Relaxed structures: MnTe2S6

One point defect at a time was put into MnTe2S6: S vacancy (next to 1 Mn); F interstitial. The perfect cell has 27 atoms. Its lattice was held, and the atoms relaxed.

A neutral S vacancy (next to 1 Mn) in MnTe2S6 (C2/m), 27-atom cell, spin-polarized, relaxed in r2SCAN+rVV10:
26
Lattice="5.8744 -5.4312 0.2309 -5.8744 -5.4312 -0.2309 4.7627 0 -9.5305" pbc="T T T"
Mn 10.494 -5.431 -9.154
S 6.1 -9.068 -8.73
S 6.123 -5.431 -8.705
S 6.1 -1.794 -8.73
S 3.493 -7.252 -7.634
S 3.493 -3.61 -7.634
S 9.279 -5.431 -7.094
Te 5.043 -5.431 -6.453
Te 5.065 -9.069 -6.386
Te 5.065 -1.793 -6.386
S 0.887 -5.431 -5.93
S 6.73 -7.208 -5.55
S 6.73 -3.655 -5.55
S -1.905 -7.201 -3.923
S -1.905 -3.662 -3.923
S 3.826 -5.431 -3.673
Te -0.225 -5.431 -3.133
Te 5.627 -7.078 -2.919
Te 5.627 -3.785 -2.919
S 1.275 -7.329 -1.953
S 1.275 -3.534 -1.953
S -1.351 -9.075 -0.857
S -1.338 -5.431 -0.907
S -1.351 -1.788 -0.857
Mn -0.001 -7.277 -0.033
Mn -0.001 -3.585 -0.033

A neutral S vacancy (next to 1 Mn) in MnTe2S6 (C2/m), 27-atom cell, spin-polarized, relaxed in rVV10:
26
Lattice="5.835 -5.5175 0.2436 -5.835 -5.5175 -0.2436 4.7122 0 -9.5818" pbc="T T T"
Mn 10.386 -5.517 -9.181
S 6.055 -9.254 -8.842
S 6.079 -5.517 -8.796
S 6.055 -1.781 -8.842
S 3.454 -7.367 -7.636
S 3.454 -3.668 -7.636
S 9.212 -5.517 -7.249
Te 4.983 -5.517 -6.488
Te 5.088 -9.197 -6.366
Te 5.088 -1.838 -6.366
S 0.967 -5.517 -5.87
S 0.911 -9.202 -5.788
S 0.911 -1.833 -5.788
S -1.987 -7.286 -4.052
S -1.987 -3.749 -4.052
S 3.753 -5.517 -3.724
Te -0.317 -5.517 -3.179
Te 5.597 -7.157 -2.886
Te 5.597 -3.878 -2.886
S 1.267 -7.452 -1.961
S 1.267 -3.583 -1.961
S -1.385 -5.517 -0.864
S -1.384 -9.238 -0.815
S -1.384 -1.797 -0.815
Mn 0 -7.401 -0.036
Mn 0 -3.634 -0.036

A neutral F interstitial in MnTe2S6 (C2/m), 27-atom cell, spin-polarized, relaxed in r2SCAN+rVV10:
28
Lattice="5.8744 -5.4312 0.2309 -5.8744 -5.4312 -0.2309 4.7627 0 -9.5305" pbc="T T T"
Mn 4.724 -10.76 -9.48
Mn 4.815 -7.219 -9.493
S 6.01 -1.764 -8.776
S 6.324 -5.622 -8.676
S 6.164 -9.01 -8.648
S 3.58 -3.782 -7.724
S 3.498 -7.24 -7.62
S 9.37 -5.343 -7.283
Te 5.029 -5.327 -6.482
Te 5.06 -9.072 -6.405
Te 5.117 -1.821 -6.397
S 0.847 -5.525 -5.952
S 6.739 -3.566 -5.677
S 1.1 -2.072 -5.482
F 3.78 -4.703 -4.944
S -2.025 -7.169 -3.892
S -1.931 -3.659 -3.884
Te -0.08 -1.973 -3.304
Te -0.378 -5.572 -3.179
Te 5.403 -3.816 -2.713
S 3.506 -5.765 -2.332
S -4.612 -5.342 -2.113
S 1.366 -3.546 -2.1
S 1.133 -7.472 -2.023
S -1.284 -5.443 -0.863
S -1.399 -8.923 -0.691
S 4.284 -6.794 -0.74
Mn 0.217 -3.774 -0.05

A neutral F interstitial in MnTe2S6 (C2/m), 27-atom cell, spin-polarized, relaxed in rVV10:
28
Lattice="5.835 -5.5175 0.2436 -5.835 -5.5175 -0.2436 4.7122 0 -9.5818" pbc="T T T"
Mn 4.765 -7.361 -9.554
Mn 4.69 -10.929 -9.548
S 5.987 -1.805 -8.867
S 6.146 -9.168 -8.778
S 6.285 -5.731 -8.707
S 3.516 -3.805 -7.766
S 3.456 -7.377 -7.639
S 9.313 -5.414 -7.304
Te 4.977 -5.431 -6.502
Te 5.072 -9.22 -6.415
Te 5.114 -1.854 -6.433
S 0.895 -9.161 -5.859
S 0.926 -5.623 -5.931
S 1.083 -1.929 -5.504
F 3.687 -4.807 -4.879
S -2.006 -3.76 -4.053
S -2.07 -7.308 -3.951
Te -0.093 -1.943 -3.265
Te -0.405 -5.622 -3.213
Te 5.301 -3.818 -2.794
S 3.451 -5.886 -2.369
S -4.573 -5.466 -2.19
S 1.124 -7.601 -2.057
S 1.367 -3.657 -2.078
S -1.298 -5.526 -0.831
S -1.405 -9.074 -0.684
S 4.206 -6.871 -0.686
Mn 0.233 -3.86 -0.029
